Relaxed structures: Ga2PSb

The amount of S in Ga2PSb was varied, by putting it in place of one P atom (site 1 of 2) in cells of 32 and 16 atoms. In each cell the atoms and the lattice relaxed.

S substituting for P (site 1 of 2) in Ga2PSb (R3m), 12.5% S, relaxed in PBE (VASP):
{"group": "R3m", "cell": {"a": 8.36, "c": 40.629}, "sites": [["Ga", "3a", 0, 0, 0.2495], ["Ga", "3a", 0, 0, 0.5071], ["Ga", "3a", 0, 0, 0.7504], ["Ga", "3a", 0, 0, 0.9935], ["Ga", "9b", 0.0008, 0.5004, 0.7498], ["Ga", "9b", 0.0145, 0.5072, 0.2494], ["Ga", "9b", 0.167, 0.334, 0.8408], ["Ga", "9b", 0.1676, 0.3351, 0.3263], ["P", "3a", 0, 0, 0.1908], ["P", "9b", 0.0005, 0.5002, 0.9344], ["P", "9b", 0.1669, 0.3339, 0.5242], ["S", "3a", 0, 0, 0.9341], ["Sb", "3a", 0, 0, 0.4406], ["Sb", "3a", 0, 0, 0.6847], ["Sb", "9b", 0.1669, 0.3338, 0.7745], ["Sb", "9b", 0.1673, 0.3345, 0.0172]]}

S substituting for P (site 1 of 2) in Ga2PSb (R3m), 25% S, spin-polarized, relaxed in PBE (VASP):
16
Lattice="4.2076 0 0 -2.1038 -3.6439 0 -2.1038 1.2146 -26.8779" pbc="T T T"
Sb -2.104 -1.215 -26.235
Ga -2.104 -1.215 -23.542
Sb 0 0 -22.573
Ga 0 0 -19.862
P 0 -2.429 -19.2
Ga 0 -2.429 -16.79
P -2.104 -1.215 -16.113
Ga -2.104 -1.215 -13.728
Sb 0 0 -12.742
Ga 0 0 -10.073
Sb 0 -2.429 -9.09
Ga 0 -2.429 -6.397
P 2.104 -1.215 -5.704
Ga 2.104 -1.215 -3.299
S 0 0 -2.663
Ga 0 0 -0.294
